Crystal record: HgGaSSe (R3m)

This crystal was modelled from InGaSSe (R3m; itself made from InSe by substitution) by replacing In by Hg.

The geometry is from r2SCAN+D3(BJ) (VASP, 450 eV cutoff) under symmetry constraints. Values from rev-vdW-DF2 (VASP) follow a separate relaxation.

Computing times, on virtual CPUs of a shared Intel Xeon server
Method | k-points | One run
r2SCAN+D3(BJ) (VASP) | 11×11×11 | 4.5 min on 6 CPUs
rev-vdW-DF2 (VASP) | 11×11×11 | 1.8 min on 8 CPUs
TPSS (VASP) | 11×11×11 | 9 min on 6 CPUs
One run is the wall time to compute the 8-atom cell from scratch, at fixed geometry with those k-points, plus any analysis of its bands, orbitals and charges, which differs between methods.

The formation energy's elemental references include the S8 molecule. The density of states is a broadened average over interpolated bands, and can be 20% or more from the value at the Fermi level itself.

The crystal is trigonal (R3m). Its primitive cell in JSON:
{"lattice_angstrom": [[-3.7335, 0.0, 0.0], [1.8667, 3.2333, 0.0], [-1.8667, -1.0778, -15.778]], "species": ["S", "S", "Ga", "Ga", "Se", "Se", "Hg", "Hg"], "fractional": [[0.6942, 0.3058, 0.9175], [0.0859, 0.9141, 0.7422], [0.9463, 0.0537, 0.1611], [0.4401, 0.5599, 0.6797], [0.5884, 0.4116, 0.2348], [0.195, 0.805, 0.415], [0.9994, 0.0006, 0.0017], [0.493, 0.507, 0.5211]]}

Property | Method and value
Formation energy (eV/atom) | r2SCAN+D3(BJ) gives −0.220, rev-vdW-DF2 gives −0.180
Volume per atom (Å³) | r2SCAN+D3(BJ) gives 23.81, rev-vdW-DF2 gives 24.04
Density of states at E_F (states/eV per atom) | r2SCAN+D3(BJ) gives 0.54, rev-vdW-DF2 gives 0.57

It has no band gap in r2SCAN+D3(BJ), and the states at the Fermi level are mainly Se p and S p.